Relaxed structures: La2YTi3O9

Hydrostatic pressure was applied to La2YTi3O9. The atoms and the lattice relaxed at each pressure.

La2YTi3O9 (P-3m1), at 2 GPa, relaxed in PBE (VASP):
{"group": "P-3m1", "cell": {"a": 5.548, "c": 6.774}, "sites": [["La", "2d", "1/3", "2/3", 0.3239], ["O", "3e", 0, 0.5, 0], ["O", "6i", 0.1647, 0.3293, 0.6712], ["Ti", "1b", 0, 0, 0.5], ["Ti", "2d", "1/3", "2/3", 0.8333], ["Y", "1a", 0, 0, 0]]}

La2YTi3O9 (P-3m1), at 4 GPa, relaxed in PBE (VASP):
{"group": "P-3m1", "cell": {"a": 5.529, "c": 6.75}, "sites": [["La", "2d", "1/3", "2/3", 0.3245], ["O", "3e", 0, 0.5, 0], ["O", "6i", 0.1647, 0.3294, 0.6712], ["Ti", "1b", 0, 0, 0.5], ["Ti", "2d", "1/3", "2/3", 0.8334], ["Y", "1a", 0, 0, 0]]}

La2YTi3O9 (P-3m1), at 6 GPa, relaxed in PBE (VASP):
{"group": "P-3m1", "cell": {"a": 5.511, "c": 6.728}, "sites": [["La", "2d", "1/3", "2/3", 0.3251], ["O", "3e", 0, 0.5, 0], ["O", "6i", 0.1647, 0.3294, 0.6711], ["Ti", "1b", 0, 0, 0.5], ["Ti", "2d", "1/3", "2/3", 0.8335], ["Y", "1a", 0, 0, 0]]}

La2YTi3O9 (P-3m1), at 8 GPa, relaxed in PBE (VASP):
{"group": "P-3m1", "cell": {"a": 5.494, "c": 6.707}, "sites": [["La", "2d", "1/3", "2/3", 0.3256], ["O", "3e", 0, 0.5, 0], ["O", "6i", 0.1647, 0.3294, 0.6711], ["Ti", "1b", 0, 0, 0.5], ["Ti", "2d", "1/3", "2/3", 0.8336], ["Y", "1a", 0, 0, 0]]}
